Relaxed structures: SnMoS4

In SnMoS4, every S atom was replaced by Se or Te. Each began in the structure of SnMoS4, and the atoms and the lattice relaxed within its symmetry.

SnMoS4 (P-6m2), relaxed in rev-vdW-DF2 (VASP):
{"group": "P-6m2", "cell": {"a": 3.386, "c": 12.073}, "sites": [["Mo", "1e", "2/3", "1/3", 0], ["S", "2h", "1/3", "2/3", 0.1245], ["S", "2i", "2/3", "1/3", 0.3634], ["Sn", "1d", "1/3", "2/3", 0.5]]}

SnMoSe4 (P-6m2), relaxed in rev-vdW-DF2 (VASP):
{"group": "P-6m2", "cell": {"a": 3.521, "c": 12.839}, "sites": [["Mo", "1e", "2/3", "1/3", 0], ["Se", "2h", "1/3", "2/3", 0.1252], ["Se", "2i", "2/3", "1/3", 0.3585], ["Sn", "1d", "1/3", "2/3", 0.5]]}

SnMoSe4 (P-6m2), held on the lattice of SnMoS4, relaxed in rev-vdW-DF2 (VASP):
{"group": "P-6m2", "cell": {"a": 3.386, "c": 12.076}, "sites": [["Mo", "1e", "2/3", "1/3", 0], ["Se", "2h", "1/3", "2/3", 0.1345], ["Se", "2i", "2/3", "1/3", 0.3478], ["Sn", "1d", "1/3", "2/3", 0.5]]}
